Crystal record: Na2CoSnI6 (R3)

This crystal was derived from Na2MnSnBr6 (R3) by replacing Br by I, then replacing Mn by Co.

How was it computed?
The geometry is from PBEsol (our DFT code, 420 eV cutoff) under symmetry constraints. Single-point runs followed with the hybrid HSE06 (VASP).

Computing times, on virtual CPUs of a shared AMD EPYC server
Method | k-points | One run
PBEsol (our DFT code) | 5×5×5 | 2.8 min on 1 CPU
r2SCAN (our DFT code) | 5×5×5 | 1.7 min on 2 CPUs
mTASK (VASP) | 5×5×5 | not given
HSE06 (VASP) | 3×3×3 | not given
PBEsol+DMFT (w2dynamics) | 6×6×6 | not given
One run is the wall time to compute the 10-atom cell from scratch, at fixed geometry with those k-points, plus any analysis of its bands, orbitals and charges, which differs between methods. DMFT's k-points and times are for primitive cells, which can have fewer atoms, and one run covers its bands and all the iterations of its loop.

The formation energy's elemental references include the I2 molecule. Bulk Na2CoSnI6 was computed with parallel spins. At its relaxed geometry under PBEsol, the lower of two antiparallel starts ends within 15 meV per magnetic atom, so the true order is left open. A review of the runs doubts the band gap from PBEsol+DMFT (w2dynamics), as the run may have ended in a false, metastable or unconverged electronic or spin state.

Where are the atoms?
The crystal is trigonal (R3). Its primitive cell in fractional coordinates:
a, b, c = 8.027, 8.027, 8.027 Å; α, β, γ = 56.98°, 56.98°, 56.98°
Na 0.0024 0.0024 0.0024
Na 0.5098 0.5098 0.5098
Co 0.3104 0.3104 0.3104
I 0.961 0.1968 0.547
I 0.1968 0.547 0.961
I 0.547 0.961 0.1968
I 0.423 0.0882 0.6627
I 0.0882 0.6627 0.423
I 0.6627 0.423 0.0882
Sn 0.8079 0.8079 0.8079

What is known of its stability?
At 0 K, PBEsol finds no imaginary vibration at the zone centre.

What does the calculation predict?
Property | Method and value
Formation energy (eV/atom) | PBEsol gives −0.768
Spin moment per atom (μB) | PBEsol gives 0.24, HSE06 gives 0.17
Volume per atom (Å³) | PBEsol gives 34.02

It has no band gap in PBEsol. mTASK in the program VASP disagrees on the band gap, giving 1.29 eV. r2SCAN in our DFT code disagrees on the band gap, giving 0.87 eV. The hybrid HSE06 in our DFT code has no result, as its electronic state failed the program's own checks. The hybrid B1WC in the program VASP has no result, as it failed a test of convergence. Dynamical mean-field theory (PBEsol+DMFT in w2dynamics; U = 8.1 eV and J = 0.88 eV on Co d; a static U of 3 eV on I p) describes the paramagnet at 600 K. Such results depend on U and J, and a gap is typically 0.6 eV off. The paramagnet is an insulator, whose states are 14% Co d just below the gap and 1% just above. It has a gap of about 2.1 eV and unscreened d moments of up to 3.0 μB.